Trigonal MgZn2Se3 from first principles

This crystal was modelled from MgZn2S3 (P31m; itself made from ZnS by substitution) by replacing S by Se.

r2SCAN: meta-GGA DFT (our DFT code), gave the structure
G0W0@r2SCAN: many-body GW (VASP), at the r2SCAN geometry

Computing times, on virtual CPUs of a shared AMD EPYC server
Method | k-points | One run
r2SCAN (our DFT code) | 5×5×4 | 93 s on 1 CPU
mBJ (VASP) | 5×5×4 | not given
OFR2 (VASP) | 5×5×4 | not given
HSE06 (VASP) | 3×3×2 | not given
MN12-SX (VASP) | 3×3×2 | not given
G0W0@r2SCAN (VASP) | 2×2×2 | not given
evGW@r2SCAN (VASP) | 2×2×2 | not given
One run is the wall time to compute the 12-atom cell from scratch, at fixed geometry with those k-points, plus any analysis of its bands, orbitals and charges, which differs between methods.

The G0W0@r2SCAN gap is rough, as its basis and k-mesh aren't fully converged. For the thermal conductivity, force constants were fitted to randomly displaced supercells, with k-meshes of their own, for the phonons' Boltzmann equation with three-phonon, four-phonon and isotope scattering. The crystal is perfect, ordered and at its 0 K volume, and conduction and scattering by electrons are left out. With r2SCAN or PBEsol, half of about 90 measured crystals came within a fifth and nine in ten within a factor of 2, not counting the softest and most anharmonic, for which no value is given. A random alloy can conduct several times less than an ordered one, and tens of times less if its masses differ widely. A learned potential lacks long-range dipole forces, and is typically 10 to 25% from DFT.

The crystal is trigonal, P31m (No. 157), with a = 7.051 Å, c = 6.667 Å. Its sites are Mg 2b (1/3, 2/3, 0.499); Se 3c (0, 0.6775, 0.369), 2b (1/3, 2/3, 0.886), 1a (0, 0, 0.871); Zn 3c (0, 0.6702, 0.001), 1a (0, 0, 0.500).

At 0 K, r2SCAN finds no imaginary vibration at the zone centre.

Method | Band gap (eV) | Formation energy (eV/atom) | Volume per atom (Å³) | Mean lattice thermal conductivity at 300 K (W/(m K))
r2SCAN | 2.18 | −1.039 | 23.92 | 10.9
G0W0@r2SCAN | 3.05 | n/a | n/a | n/a

In r2SCAN the gap is direct; the valence edge is mainly Se p; the conduction edge is mainly Zn s and Se s. evGW@r2SCAN tends to overestimate gaps. The self-consistent evGW@r2SCAN in the program VASP gives a band gap of 3.43 eV. The machine-learned potential PET-OMAD-S+D3(BJ) disagrees on the mean lattice thermal conductivity at 300 K, giving 7.5 W/(m K).